Relaxed structures: SnGeS2Se2

Biaxial strain was applied to SnGeS2Se2 in the (100) plane. Positive strain is tensile. Indices refer to the conventional cell of the ordered crystal (Cm). On the hexagonal axes of the simpler crystal in which Ge and Sn aren't told apart, (100) is of the type {0001}. The atoms and the rest of the lattice relaxed, so that the only stress is the imposed one.

SnGeS2Se2 (Cm), relaxed in HSE06+D3 (VASP):
{"group": "Cm", "cell": {"a": 13.802, "b": 3.613, "c": 6.266, "beta": 116.65}, "sites": [["Ge", "2a", 0.4978, 0.5, 0.3317], ["S", "2a", 0.3818, 0.5, 0.5308], ["S", "2a", 0.3851, 0, 0.0683], ["Se", "2a", 0.1198, 0.5, 0.6079], ["Se", "2a", 0.1211, 0, 0.1335], ["Sn", "2a", 0.4943, 0, 0.8278]]}

SnGeS2Se2 (Cm), relaxed in rev-vdW-DF2 (VASP):
{"group": "Cm", "cell": {"a": 13.416, "b": 3.664, "c": 6.342, "beta": 117.74}, "sites": [["Ge", "2a", 0.498, 0.5, 0.3319], ["S", "2a", 0.3745, 0.5, 0.5242], ["S", "2a", 0.3772, 0, 0.0608], ["Se", "2a", 0.128, 0.5, 0.6159], ["Se", "2a", 0.1284, 0, 0.1397], ["Sn", "2a", 0.4939, 0, 0.8276]]}

SnGeS2Se2 (Cm), -1% biaxial strain in the (100) plane, relaxed in HSE06+D3 (VASP):
{"group": "Cm", "cell": {"a": 13.837, "b": 3.577, "c": 6.203, "beta": 116.32}, "sites": [["Ge", "2a", 0.002, 0, 0.6682], ["S", "2a", 0.1149, 0.5, 0.9316], ["S", "2a", 0.1187, 0, 0.4699], ["Se", "2a", 0.3785, 0.5, 0.8663], ["Se", "2a", 0.38, 0, 0.3915], ["Sn", "2a", 0.0058, 0.5, 0.1723]]}

SnGeS2Se2 (Cm), -1% biaxial strain in the (100) plane, relaxed in rev-vdW-DF2 (VASP):
{"group": "Cm", "cell": {"a": 13.497, "b": 3.627, "c": 6.278, "beta": 117.32}, "sites": [["Ge", "2a", 0.4981, 0.5, 0.3319], ["S", "2a", 0.3746, 0.5, 0.5239], ["S", "2a", 0.3778, 0, 0.0616], ["Se", "2a", 0.1275, 0.5, 0.6159], ["Se", "2a", 0.1282, 0, 0.1393], ["Sn", "2a", 0.4937, 0, 0.8274]]}

SnGeS2Se2 (Cm), -1% biaxial strain in the (100) plane, relaxed in r2SCAN+D3(BJ) (VASP):
{"group": "Cm", "cell": {"a": 13.612, "b": 3.592, "c": 6.225, "beta": 116.89}, "sites": [["Ge", "2a", 0.4981, 0.5, 0.3319], ["S", "2a", 0.378, 0.5, 0.5273], ["S", "2a", 0.3814, 0, 0.0646], ["Se", "2a", 0.1237, 0.5, 0.6124], ["Se", "2a", 0.1248, 0, 0.1362], ["Sn", "2a", 0.4939, 0, 0.8275]]}

SnGeS2Se2 (Cm), +1% biaxial strain in the (100) plane, relaxed in HSE06+D3 (VASP):
{"group": "Cm", "cell": {"a": 13.748, "b": 3.649, "c": 6.328, "beta": 116.99}, "sites": [["Ge", "2a", 0.4977, 0.5, 0.3317], ["S", "2a", 0.3821, 0.5, 0.5314], ["S", "2a", 0.385, 0, 0.0681], ["Se", "2a", 0.1198, 0.5, 0.6075], ["Se", "2a", 0.1209, 0, 0.1334], ["Sn", "2a", 0.4944, 0, 0.8279]]}

SnGeS2Se2 (Cm), +1% biaxial strain in the (100) plane, relaxed in rev-vdW-DF2 (VASP):
{"group": "Cm", "cell": {"a": 13.325, "b": 3.7, "c": 6.405, "beta": 118.2}, "sites": [["Ge", "2a", 0.0021, 0, 0.6682], ["S", "2a", 0.1236, 0.5, 0.9402], ["S", "2a", 0.1258, 0, 0.4757], ["Se", "2a", 0.3712, 0.5, 0.8597], ["Se", "2a", 0.3714, 0, 0.3839], ["Sn", "2a", 0.0059, 0.5, 0.1723]]}

SnGeS2Se2 (Cm), +1% biaxial strain in the (100) plane, relaxed in r2SCAN+D3(BJ) (VASP):
{"group": "Cm", "cell": {"a": 13.494, "b": 3.665, "c": 6.35, "beta": 117.65}, "sites": [["Ge", "2a", 0.498, 0.5, 0.3319], ["S", "2a", 0.3782, 0.5, 0.5279], ["S", "2a", 0.3808, 0, 0.0639], ["Se", "2a", 0.1241, 0.5, 0.6121], ["Se", "2a", 0.1247, 0, 0.1365], ["Sn", "2a", 0.4942, 0, 0.8278]]}

SnGeS2Se2 (Cm), +2% biaxial strain in the (100) plane, relaxed in HSE06+D3 (VASP):
{"group": "Cm", "cell": {"a": 13.696, "b": 3.685, "c": 6.391, "beta": 117.4}, "sites": [["Ge", "2a", 0.0023, 0, 0.6684], ["S", "2a", 0.1151, 0.5, 0.9322], ["S", "2a", 0.1177, 0, 0.4682], ["Se", "2a", 0.3793, 0.5, 0.8666], ["Se", "2a", 0.3801, 0, 0.3927], ["Sn", "2a", 0.0055, 0.5, 0.172]]}

SnGeS2Se2 (Cm), +2% biaxial strain in the (100) plane, relaxed in rev-vdW-DF2 (VASP):
{"group": "Cm", "cell": {"a": 13.225, "b": 3.737, "c": 6.469, "beta": 118.72}, "sites": [["Ge", "2a", 0.4977, 0.5, 0.3317], ["S", "2a", 0.3738, 0.5, 0.5243], ["S", "2a", 0.3755, 0, 0.0585], ["Se", "2a", 0.1294, 0, 0.1411], ["Se", "2a", 0.1294, 0.5, 0.6165], ["Sn", "2a", 0.4943, 0, 0.8279]]}

SnGeS2Se2 (Cm), +2% biaxial strain in the (100) plane, relaxed in r2SCAN+D3(BJ) (VASP):
{"group": "Cm", "cell": {"a": 13.425, "b": 3.701, "c": 6.413, "beta": 118.1}, "sites": [["Ge", "2a", 0.0022, 0, 0.6682], ["S", "2a", 0.1197, 0.5, 0.9368], ["S", "2a", 0.1218, 0, 0.4718], ["Se", "2a", 0.3752, 0.5, 0.8632], ["Se", "2a", 0.3755, 0, 0.3879], ["Sn", "2a", 0.0057, 0.5, 0.1721]]}

SnGeS2Se2 (Cm), +2% biaxial strain in the (100) plane, other dimensions held, relaxed in HSE06+D3 (VASP):
{"group": "Cm", "cell": {"a": 13.858, "b": 3.685, "c": 6.391, "beta": 117.1}, "sites": [["Ge", "2a", 0.0022, 0, 0.6683], ["S", "2a", 0.1134, 0.5, 0.9308], ["S", "2a", 0.1162, 0, 0.4667], ["Se", "2a", 0.3809, 0.5, 0.8684], ["Se", "2a", 0.3818, 0, 0.3938], ["Sn", "2a", 0.0055, 0.5, 0.1721]]}

SnGeS2Se2 (Cm), +2% biaxial strain in the (100) plane, other dimensions held, relaxed in rev-vdW-DF2 (VASP):
{"group": "Cm", "cell": {"a": 13.475, "b": 3.737, "c": 6.469, "beta": 118.2}, "sites": [["Ge", "2a", 0.4978, 0.5, 0.3318], ["S", "2a", 0.3763, 0.5, 0.5265], ["S", "2a", 0.3783, 0, 0.0613], ["Se", "2a", 0.1265, 0.5, 0.614], ["Se", "2a", 0.1268, 0, 0.1385], ["Sn", "2a", 0.4943, 0, 0.8279]]}

SnGeS2Se2 (Cm), +2% biaxial strain in the (100) plane, other dimensions held, relaxed in r2SCAN+D3(BJ) (VASP):
{"group": "Cm", "cell": {"a": 13.615, "b": 3.701, "c": 6.413, "beta": 117.71}, "sites": [["Ge", "2a", 0.002, 0, 0.6681], ["S", "2a", 0.1176, 0.5, 0.9349], ["S", "2a", 0.12, 0, 0.4701], ["Se", "2a", 0.3771, 0.5, 0.8652], ["Se", "2a", 0.3776, 0, 0.3896], ["Sn", "2a", 0.0057, 0.5, 0.1722]]}
